Relaxed structures: Ba2Mg6In

Films of Ba2Mg6In with (100) faces were cut to different thicknesses. Each has the bulk's composition, and bare surfaces. Indices refer to the conventional cell of the ordered crystal (C2/m). The in-plane lattice was held at the bulk's, and all atoms relaxed.

Ba2Mg6In (C2/m), relaxed in PBEsol:
{"group": "C2/m", "cell": {"a": 10.706, "b": 6.797, "c": 7.322, "beta": 97.31}, "sites": [["Ba", "4i", 0.1584, 0.5, 0.8867], ["In", "2a", 0, 0, 0], ["Mg", "4i", 0.1318, 0, 0.6787], ["Mg", "8j", 0.1148, 0.2695, 0.3614]]}

Ba2Mg6In (C2/m), relaxed in r2SCAN+D3(BJ):
{"group": "C2/m", "cell": {"a": 10.633, "b": 6.85, "c": 7.381, "beta": 96.78}, "sites": [["Ba", "4i", 0.1576, 0.5, 0.8868], ["In", "2a", 0, 0, 0], ["Mg", "4i", 0.1295, 0, 0.6775], ["Mg", "8j", 0.1156, 0.2717, 0.3673]]}

The (100) surface of Ba2Mg6In (C2/m), 5.3 Å film, relaxed in r2SCAN:
9
Lattice="7.4288 0 0 0 6.9192 0 0 0 16.3628" pbc="T T F"
Ba 6.905 0 6.387
Mg 3.063 1.591 6.945
Mg 3.063 5.329 6.945
Mg 5.466 3.46 6.971
In 0.691 3.46 8.181
Mg 5.747 1.591 9.418
Mg 3.345 3.46 9.392
Mg 5.747 5.329 9.418
Ba 1.905 0 9.976

The (100) surface of Ba2Mg6In (C2/m), 5.3 Å film, relaxed in PBEsol:
9
Lattice="7.3223 0 0 0 6.7975 0 0 0 16.3628" pbc="T T F"
Ba 6.806 0 6.443
Mg 2.998 1.566 6.944
Mg 5.39 3.399 6.931
Mg 2.998 5.232 6.944
In 0.681 3.399 8.181
Mg 5.686 1.566 9.419
Mg 3.294 3.399 9.432
Mg 5.686 5.232 9.419
Ba 1.878 0 9.92

The (100) surface of Ba2Mg6In (C2/m), 5.3 Å film, relaxed in r2SCAN+D3(BJ):
9
Lattice="7.3803 0 0 0 6.8492 0 0 0 16.3628" pbc="T T F"
Ba 6.822 0 6.383
Mg 3.012 1.587 6.917
Mg 3.012 5.262 6.917
Mg 5.419 3.425 6.977
In 0.686 3.425 8.181
Mg 5.74 1.587 9.446
Mg 3.334 3.425 9.386
Mg 5.74 5.262 9.446
Ba 1.93 0 9.98

The (100) surface of Ba2Mg6In (C2/m), 10.6 Å film, relaxed in r2SCAN:
18
Lattice="7.4288 0 0 0 6.9192 0 0 0 21.6721" pbc="T T F"
Ba 6.985 0 6.314
Mg 3.149 1.636 6.949
Mg 3.149 5.284 6.949
Mg 5.542 3.46 6.993
In 0.781 3.46 8.072
Mg 5.589 1.538 9.379
Mg 5.589 5.381 9.379
Mg 3.302 3.46 9.609
Ba 1.827 0 9.873
Ba 0.245 3.46 11.799
Mg 6.199 0 12.063
Mg 3.911 1.922 12.293
Mg 3.911 4.998 12.293
In 1.291 0 13.6
Mg 3.959 0 14.679
Mg 6.352 1.824 14.723
Mg 6.352 5.095 14.723
Ba 2.516 3.46 15.358

The (100) surface of Ba2Mg6In (C2/m), 10.6 Å film, relaxed in PBEsol:
18
Lattice="7.3223 0 0 0 6.7975 0 0 0 21.6721" pbc="T T F"
Ba 6.853 0 6.362
Mg 3.038 1.605 6.949
Mg 5.425 3.399 6.915
Mg 3.038 5.193 6.949
In 0.697 3.399 8.14
Mg 5.54 1.537 9.373
Mg 5.54 5.26 9.373
Mg 3.221 3.399 9.636
Ba 1.813 0 9.854
Ba 0.229 3.399 11.818
Mg 6.144 0 12.036
Mg 3.825 1.861 12.299
Mg 3.825 4.936 12.299
In 1.345 0 13.532
Mg 6.327 1.794 14.723
Mg 6.327 5.003 14.723
Mg 3.94 0 14.757
Ba 2.512 3.399 15.31

The (100) surface of Ba2Mg6In (C2/m), 10.6 Å film, relaxed in r2SCAN+D3(BJ):
18
Lattice="7.3803 0 0 0 6.8492 0 0 0 21.6721" pbc="T T F"
Ba 6.917 0 6.304
Mg 3.106 1.626 6.946
Mg 3.106 5.223 6.946
Mg 5.491 3.425 6.984
In 0.746 3.425 8.112
Mg 5.562 1.533 9.384
Mg 5.562 5.317 9.384
Mg 3.273 3.425 9.618
Ba 1.812 0 9.857
Ba 0.247 3.425 11.815
Mg 6.166 0 12.054
Mg 3.877 1.892 12.288
Mg 3.877 4.957 12.288
In 1.312 0 13.56
Mg 3.948 0 14.688
Mg 6.332 1.799 14.726
Mg 6.332 5.05 14.726
Ba 2.522 3.425 15.368

The (100) surface of Ba2Mg6In (C2/m), 15.9 Å film, relaxed in r2SCAN:
27
Lattice="7.4288 0 0 0 6.9192 0 0 0 26.9813" pbc="T T F"
Ba 7.014 0 6.342
Mg 3.18 1.641 6.96
Mg 3.18 5.279 6.96
Mg 5.579 3.46 7.088
In 0.858 3.46 8.035
Mg 5.575 1.497 9.408
Mg 5.575 5.423 9.408
Mg 3.336 3.46 9.63
Ba 1.776 0 9.809
Ba 0.266 3.46 11.744
Mg 6.245 0 12.128
Mg 3.918 1.849 12.274
Mg 3.918 5.07 12.274
In 1.381 0 13.491
Mg 6.274 1.849 14.707
Mg 6.274 5.07 14.707
Mg 3.947 0 14.853
Ba 2.497 3.46 15.238
Ba 0.986 0 17.172
Mg 6.855 3.46 17.351
Mg 4.616 1.497 17.573
Mg 4.616 5.423 17.573
In 1.905 3.46 18.947
Mg 4.613 3.46 19.893
Mg 7.011 1.641 20.021
Mg 7.011 5.279 20.021
Ba 3.177 0 20.64

The (100) surface of Ba2Mg6In (C2/m), 15.9 Å film, relaxed in PBEsol:
27
Lattice="7.3223 0 0 0 6.7975 0 0 0 26.9813" pbc="T T F"
Ba 6.894 0 6.401
Mg 3.056 1.599 6.989
Mg 5.439 3.399 6.998
Mg 3.056 5.199 6.989
In 0.753 3.399 8.114
Mg 5.533 1.509 9.402
Mg 5.533 5.289 9.402
Mg 3.248 3.399 9.653
Ba 1.75 0 9.843
Ba 0.273 3.399 11.782
Mg 6.161 0 12.094
Mg 3.836 1.812 12.283
Mg 3.836 4.986 12.283
In 1.361 0 13.491
Mg 6.209 1.812 14.698
Mg 6.209 4.986 14.698
Mg 3.884 0 14.887
Ba 2.45 3.399 15.199
Ba 0.973 0 17.138
Mg 6.798 3.399 17.328
Mg 4.512 1.509 17.579
Mg 4.512 5.289 17.579
In 1.97 3.399 18.867
Mg 6.99 1.599 19.992
Mg 4.606 3.399 19.984
Mg 6.99 5.199 19.992
Ba 3.151 0 20.58

The (100) surface of Ba2Mg6In (C2/m), 15.9 Å film, relaxed in r2SCAN+D3(BJ):
27
Lattice="7.3803 0 0 0 6.8492 0 0 0 26.9813" pbc="T T F"
Ba 6.964 0 6.359
Mg 3.148 1.625 6.985
Mg 3.148 5.224 6.985
Mg 5.533 3.425 7.097
In 0.835 3.425 8.085
Mg 5.557 1.494 9.429
Mg 5.557 5.355 9.429
Mg 3.315 3.425 9.653
Ba 1.773 0 9.832
Ba 0.282 3.425 11.769
Mg 6.208 0 12.127
Mg 3.898 1.832 12.283
Mg 3.898 5.017 12.283
In 1.372 0 13.491
Mg 6.227 1.832 14.698
Mg 6.227 5.017 14.698
Mg 3.917 0 14.854
Ba 2.462 3.425 15.212
Ba 0.971 0 17.149
Mg 6.81 3.425 17.328
Mg 4.568 1.494 17.552
Mg 4.568 5.355 17.552
In 1.91 3.425 18.897
Mg 4.591 3.425 19.885
Mg 6.977 1.625 19.996
Mg 6.977 5.224 19.996
Ba 3.161 0 20.622

The (100) surface of Ba2Mg6In (C2/m), 21.2 Å film, relaxed in r2SCAN:
36
Lattice="7.4288 0 0 0 6.9192 0 0 0 32.2905" pbc="T T F"
Ba 7.031 0 6.352
Mg 3.201 1.643 6.967
Mg 3.201 5.276 6.967
Mg 5.6 3.46 7.111
In 0.886 3.46 8.005
Mg 5.564 1.488 9.417
Mg 5.564 5.431 9.417
Mg 3.343 3.46 9.642
Ba 1.761 0 9.805
Ba 0.264 3.46 11.726
Mg 6.257 0 12.169
Mg 3.924 1.838 12.259
Mg 3.924 5.082 12.259
In 1.418 0 13.472
Mg 6.251 1.892 14.719
Mg 6.251 5.027 14.719
Mg 3.967 0 14.871
Ba 2.45 3.46 15.158
Ba 1.004 0 17.132
Mg 6.915 3.46 17.42
Mg 4.631 1.567 17.572
Mg 4.631 5.352 17.572
In 2.035 3.46 18.819
Mg 6.958 1.622 20.031
Mg 6.958 5.297 20.031
Mg 4.625 3.46 20.122
Ba 3.189 0 20.565
Ba 1.692 3.46 22.486
Mg 0.11 0 22.649
Mg 5.318 1.972 22.873
Mg 5.318 4.948 22.873
In 2.567 0 24.286
Mg 5.282 0 25.179
Mg 0.252 1.816 25.324
Mg 0.252 5.103 25.324
Ba 3.851 3.46 25.939

The (100) surface of Ba2Mg6In (C2/m), 21.2 Å film, relaxed in PBEsol:
36
Lattice="7.3223 0 0 0 6.7975 0 0 0 32.2905" pbc="T T F"
Ba 6.892 0 6.406
Mg 3.056 1.606 6.995
Mg 5.44 3.399 7.005
Mg 3.056 5.191 6.995
In 0.751 3.399 8.116
Mg 5.527 1.511 9.416
Mg 5.527 5.287 9.416
Mg 3.247 3.399 9.664
Ba 1.745 0 9.847
Ba 0.278 3.399 11.789
Mg 6.168 0 12.12
Mg 3.843 1.811 12.287
Mg 3.843 4.987 12.287
In 1.384 0 13.484
Mg 6.195 1.837 14.714
Mg 6.195 4.96 14.714
Mg 3.895 0 14.902
Ba 2.403 3.399 15.167
Ba 1 0 17.124
Mg 6.831 3.399 17.388
Mg 4.531 1.562 17.576
Mg 4.531 5.236 17.576
In 2.019 3.399 18.806
Mg 6.883 1.588 20.004
Mg 6.883 5.209 20.004
Mg 4.558 3.399 20.171
Ba 3.125 0 20.501
Ba 1.659 3.399 22.444
Mg 0.157 0 22.627
Mg 5.199 1.888 22.875
Mg 5.199 4.909 22.875
In 2.653 0 24.175
Mg 5.286 0 25.286
Mg 0.348 1.792 25.296
Mg 0.348 5.005 25.296
Ba 3.834 3.399 25.884

The (100) surface of Ba2Mg6In (C2/m), 21.2 Å film, relaxed in r2SCAN+D3(BJ):
36
Lattice="7.3803 0 0 0 6.8492 0 0 0 32.2905" pbc="T T F"
Ba 6.99 0 6.389
Mg 3.175 1.629 7.013
Mg 3.175 5.221 7.013
Mg 5.561 3.425 7.136
In 0.867 3.425 8.081
Mg 5.556 1.487 9.459
Mg 5.556 5.362 9.459
Mg 3.331 3.425 9.687
Ba 1.77 0 9.851
Ba 0.291 3.425 11.776
Mg 6.228 0 12.18
Mg 3.914 1.823 12.294
Mg 3.914 5.026 12.294
In 1.413 0 13.491
Mg 6.214 1.867 14.727
Mg 6.214 4.982 14.727
Mg 3.941 0 14.889
Ba 2.426 3.425 15.164
Ba 1.004 0 17.127
Mg 6.87 3.425 17.401
Mg 4.597 1.558 17.563
Mg 4.597 5.291 17.563
In 2.018 3.425 18.799
Mg 6.897 1.601 19.996
Mg 6.897 5.248 19.996
Mg 4.583 3.425 20.11
Ba 3.14 0 20.515
Ba 1.661 3.425 22.44
Mg 0.1 0 22.604
Mg 5.255 1.938 22.832
Mg 5.255 4.911 22.832
In 2.564 0 24.209
Mg 5.25 0 25.154
Mg 0.256 1.796 25.277
Mg 0.256 5.053 25.277
Ba 3.821 3.425 25.901
